Relaxed structures: GeCu2O4

In GeCu2O4, one Cu atom in 8 was replaced by Ni, Zn or Se. All runs used one cell of 28 atoms, in which the atoms and the lattice relaxed.

GeCu2O4 (I41/amd), spin-polarized, not the ground state, relaxed in HSE06:
{"group": "I4_1/amd", "origin": 2, "cell": {"a": 5.557, "c": 9.901}, "sites": [["Cu", "8d", 0, 0, 0.5], ["Ge", "4a", 0, 0.25, 0.875], ["O", "16h", 0, 0.0097, 0.2278]]}

GeCu2O4 (started in I41/amd), spin-polarized, not the ground state, relaxed in HISS:
{"group": "Fddd", "origin": 2, "cell": {"a": 7.839, "b": 7.84, "c": 9.679}, "sites": [["Cu", "16d", 0, 0, 0.5], ["Ge", "8a", 0.125, 0.125, 0.125], ["O", "32h", 0.0046, 0.0047, 0.7713]]}

Ni substituting for Cu in GeCu2O4 (I41/amd), 1 in 8, spin-polarized, not the ground state, relaxed in HSE06:
28
Lattice="-2.8056 2.7729 4.6825 2.8079 -2.8255 4.7102 5.6187 5.6035 -0.0261" pbc="T T T"
Ge 5.613 5.606 -0.017
Ni 2.809 1.395 1.168
Cu 2.804 4.201 1.166
O 4.184 2.821 1.311
O 1.417 2.84 1.352
Ge -0.005 2.803 2.389
O 5.62 4.232 3.35
O 0.003 1.326 3.362
Cu 1.404 -0.03 3.484
Cu 4.213 -0.018 3.523
O 2.812 1.349 3.512
Cu 1.409 5.592 3.534
Cu 4.216 5.583 3.496
O 2.811 6.934 3.642
O 2.809 -1.36 3.722
O 2.81 4.237 3.656
Ge 2.818 2.76 4.629
O 4.262 2.759 5.642
O -1.372 2.741 5.707
O 1.396 2.722 5.666
O 6.961 2.776 5.69
Cu 0.008 1.362 5.852
Cu 5.619 4.17 5.851
O 4.278 5.564 6.012
O 1.358 -0.021 6.086
Ge 2.818 5.56 7.008
O 2.811 4.097 8.007
O 2.808 1.388 8.217

Ni substituting for Cu in GeCu2O4 (I41/amd), 1 in 8, spin-polarized, not the ground state, relaxed in r2SCAN:
28
Lattice="-2.8057 2.7657 4.6392 2.809 -2.8333 4.6763 5.6222 5.6063 -0.0342" pbc="T T T"
Ge 5.617 5.609 -0.024
Cu 2.805 4.201 1.15
Ni 2.811 1.394 1.156
O 1.416 2.842 1.325
O 4.186 2.821 1.282
Ge -0.004 2.802 2.371
O 0.004 1.322 3.347
O 5.624 4.228 3.337
O 2.814 1.345 3.443
Cu 1.405 -0.036 3.455
Cu 4.215 -0.023 3.494
O 0.002 4.209 3.508
Cu 1.411 5.59 3.496
Cu 4.219 5.58 3.459
O 2.812 4.232 3.605
O 2.814 6.932 3.58
O 2.811 -1.366 3.681
Ge 2.819 2.752 4.581
O 1.4 2.711 5.627
O 4.261 2.749 5.605
O -1.371 2.732 5.67
O 6.966 2.769 5.655
Cu 0.01 1.353 5.802
Cu 5.623 4.163 5.797
O 4.281 5.557 5.939
O 1.363 -0.029 6.023
Ge 2.821 5.551 6.942
O 2.813 4.087 7.947

Ni substituting for Cu in GeCu2O4 (I41/amd), 1 in 8, spin-polarized, not the ground state, relaxed in HISS:
28
Lattice="-2.7961 2.7645 4.624 2.7981 -2.8139 4.6494 5.5973 5.5814 -0.0241" pbc="T T T"
Ge 5.591 5.583 -0.015
Ni 2.799 1.39 1.153
Cu 2.794 4.185 1.153
O 1.41 2.831 1.336
O 4.171 2.812 1.296
Ge -0.007 2.793 2.358
O 0.002 1.323 3.318
O 5.599 4.215 3.307
Cu 1.398 -0.028 3.443
Cu 4.198 -0.017 3.478
O 2.802 1.346 3.473
Cu 1.403 5.572 3.488
Cu 4.199 5.563 3.453
O 2.799 4.22 3.613
O 2.799 6.91 3.599
O 2.799 -1.354 3.676
Ge 2.808 2.75 4.572
O -1.37 2.731 5.635
O 1.391 2.713 5.595
O 4.246 2.749 5.571
O 6.936 2.767 5.617
Cu 0.007 1.358 5.778
Cu 5.598 4.156 5.778
O 4.26 5.544 5.939
O 1.353 -0.02 6.009
Ge 2.808 5.542 6.922
O 2.8 4.084 7.904
O 2.797 1.383 8.107

Zn substituting for Cu in GeCu2O4 (I41/amd), 1 in 8, spin-polarized, not the ground state, relaxed in HSE06:
28
Lattice="-2.8029 2.7834 4.7806 2.8005 -2.8113 4.7936 5.6029 5.5942 -0.0156" pbc="T T T"
Ge 5.595 5.587 -0.01
Zn 2.801 1.395 1.193
O 1.415 2.845 1.388
O 4.172 2.83 1.361
Ge -0.01 2.807 2.42
O 0.001 1.335 3.405
O 5.604 4.238 3.408
Cu 1.399 -0.019 3.576
Cu 4.201 -0.011 3.589
Cu 1.401 5.592 3.59
Cu 4.201 5.584 3.575
O 2.804 1.345 3.663
O 2.798 6.93 3.742
O 2.802 -1.354 3.802
O 2.799 4.238 3.761
Ge 2.81 2.767 4.746
O -1.373 2.744 5.805
O 1.384 2.728 5.777
O 4.255 2.777 5.759
O 6.942 2.786 5.788
Cu 0.002 1.368 5.968
Cu 5.598 1.394 5.991
Cu 5.601 4.178 5.972
O 1.345 -0.015 6.2
O 4.261 5.571 6.156
Ge 2.808 5.58 7.16
O 2.798 4.116 8.157
O 2.796 1.417 8.296

Zn substituting for Cu in GeCu2O4 (I41/amd), 1 in 8, spin-polarized, not the ground state, relaxed in r2SCAN:
28
Lattice="-2.8031 2.7794 4.7312 2.8012 -2.8182 4.7506 5.6047 5.598 -0.0215" pbc="T T T"
Ge 5.598 5.591 -0.015
Zn 2.802 1.395 1.18
O 4.171 2.83 1.33
O 1.416 2.847 1.356
Ge -0.009 2.807 2.395
O 0.002 1.335 3.386
O 5.605 4.235 3.393
Cu 1.399 -0.024 3.543
Cu 1.402 5.593 3.547
Cu 4.203 5.583 3.534
Cu 4.203 -0.014 3.555
O 2.804 1.343 3.596
O 2.799 4.234 3.704
O 2.8 6.932 3.676
O 2.803 -1.362 3.75
Ge 2.81 2.761 4.695
O 1.385 2.722 5.734
O 4.252 2.773 5.72
O 6.947 2.782 5.749
O -1.37 2.739 5.761
Cu 0.003 1.358 5.909
Cu 5.599 1.392 5.932
Cu 5.603 4.174 5.91
O 1.35 -0.022 6.121
O 4.26 5.567 6.07
Ge 2.808 5.576 7.083
O 2.799 4.113 8.091
O 2.798 1.408 8.245

Zn substituting for Cu in GeCu2O4 (I41/amd), 1 in 8, spin-polarized, not the ground state, relaxed in HISS:
28
Lattice="-2.7939 2.7784 4.7042 2.7917 -2.7967 4.7116 5.5835 5.5729 -0.0097" pbc="T T T"
Ge 5.575 5.566 -0.004
Zn 2.792 1.391 1.174
O 4.161 2.819 1.337
O 1.407 2.834 1.363
Ge -0.011 2.798 2.383
O 0.001 1.337 3.36
O 5.585 4.224 3.356
Cu 1.394 -0.015 3.516
Cu 4.188 -0.008 3.53
Cu 1.396 5.575 3.537
Cu 4.187 5.566 3.522
O 2.794 1.345 3.604
O 2.792 -1.348 3.729
O 2.789 4.222 3.693
O 2.788 6.909 3.687
Ge 2.801 2.761 4.67
O -1.371 2.741 5.715
O 1.382 2.725 5.69
O 4.239 2.772 5.67
O 6.92 2.78 5.696
Cu 0.002 1.371 5.872
Cu 5.579 1.392 5.892
Cu 5.582 4.168 5.877
O 1.342 -0.009 6.094
O 4.245 5.556 6.058
Ge 2.798 5.566 7.047
O 2.789 4.111 8.035
O 2.787 1.418 8.16

Se substituting for Cu in GeCu2O4 (I41/amd), 1 in 8, spin-polarized, not the ground state, relaxed in HSE06:
28
Lattice="-2.7518 2.8846 5.6166 2.77 -2.6301 5.4828 5.5143 5.5067 0.1532" pbc="T T T"
Se 2.76 1.407 1.428
O 1.404 2.858 1.865
O 4.112 2.867 1.922
Ge 5.559 2.855 2.934
O 0.003 1.42 3.907
O 5.547 4.33 3.896
Cu 1.412 0.122 4.142
Cu 4.145 0.092 4.17
Cu 1.357 5.578 4.331
Cu 4.142 5.603 4.313
O 2.762 -1.239 4.384
O 2.766 4.28 4.566
O 2.793 1.361 4.693
O 2.736 6.877 4.731
Ge 2.81 2.85 5.595
O -1.343 2.832 6.551
O 1.365 2.841 6.608
O 4.234 2.941 6.622
O 6.835 2.926 6.609
Cu 0.009 1.495 6.978
Cu 5.53 1.574 6.977
Cu 5.527 4.288 7.054
O 1.305 0.129 7.333
O 4.218 5.65 7.5
Ge 2.729 0.219 8.361
O 2.746 1.709 9.263
O 2.777 4.308 9.572
Ge 5.494 5.721 11.175

Se substituting for Cu in GeCu2O4 (I41/amd), 1 in 8, spin-polarized, not the ground state, relaxed in r2SCAN:
28
Lattice="-2.7647 2.9124 5.4294 2.779 -2.6313 5.2857 5.5333 5.5329 0.1585" pbc="T T T"
Se 2.77 1.417 1.381
O 1.406 2.884 1.771
O 4.136 2.898 1.822
Ge 5.583 2.88 2.843
O 0.003 1.44 3.824
O 5.568 4.353 3.818
Cu 1.414 0.13 4.019
Cu 4.159 0.101 4.024
O 2.771 -1.24 4.18
Cu 1.36 5.616 4.172
Cu 4.154 5.64 4.175
O 2.772 4.307 4.367
O 2.807 1.372 4.534
O 2.741 6.927 4.532
Ge 2.821 2.879 5.41
O -1.361 2.848 6.369
O 1.369 2.862 6.421
O 6.866 2.956 6.431
O 4.24 2.976 6.451
Cu 0.006 1.509 6.72
Cu 5.548 1.606 6.757
Cu 5.544 4.324 6.818
O 1.314 0.139 7.026
O 4.221 5.692 7.205
Ge 2.733 0.236 8.067
O 2.747 1.743 8.943
O 2.783 4.355 9.297
Ge 5.504 5.768 10.793

Se substituting for Cu in GeCu2O4 (I41/amd), 1 in 8, spin-polarized, not the ground state, relaxed in HISS:
28
Lattice="-2.7443 2.8794 5.5054 2.7605 -2.6205 5.3707 5.4958 5.4905 0.1517" pbc="T T T"
Se 2.751 1.404 1.4
O 1.402 2.846 1.824
O 4.098 2.856 1.881
Ge 5.541 2.849 2.877
O 0.002 1.418 3.832
O 5.529 4.315 3.83
Cu 1.408 0.125 4.065
Cu 4.131 0.094 4.085
Cu 1.35 5.562 4.24
Cu 4.127 5.589 4.228
O 2.752 -1.233 4.289
O 2.756 4.269 4.473
O 2.785 1.361 4.605
O 2.724 6.863 4.626
Ge 2.8 2.845 5.489
O -1.34 2.831 6.423
O 1.356 2.841 6.481
O 4.217 2.935 6.505
O 6.813 2.918 6.483
Cu 0.007 1.496 6.835
Cu 5.511 1.571 6.841
Cu 5.507 4.279 6.913
O 1.301 0.132 7.17
O 4.201 5.639 7.344
Ge 2.718 0.221 8.186
O 2.734 1.706 9.071
O 2.766 4.3 9.387
Ge 5.473 5.709 10.95
